Relaxed structures: AgSb2Au

In AgSb2Au, every Ag atom was replaced by Cu or Pd. Each began in the structure of AgSb2Au, and the atoms and the lattice relaxed within its symmetry.

CuSb2Au (Cmmm), held on the lattice of AgSb2Au, relaxed in LDA (VASP):
{"group": "Cmmm", "cell": {"a": 3.072, "b": 5.648, "c": 9.925}, "sites": [["Au", "2a", 0, 0, 0], ["Cu", "2d", 0, 0, 0.5], ["Sb", "4l", 0, 0.5, 0.2695]]}
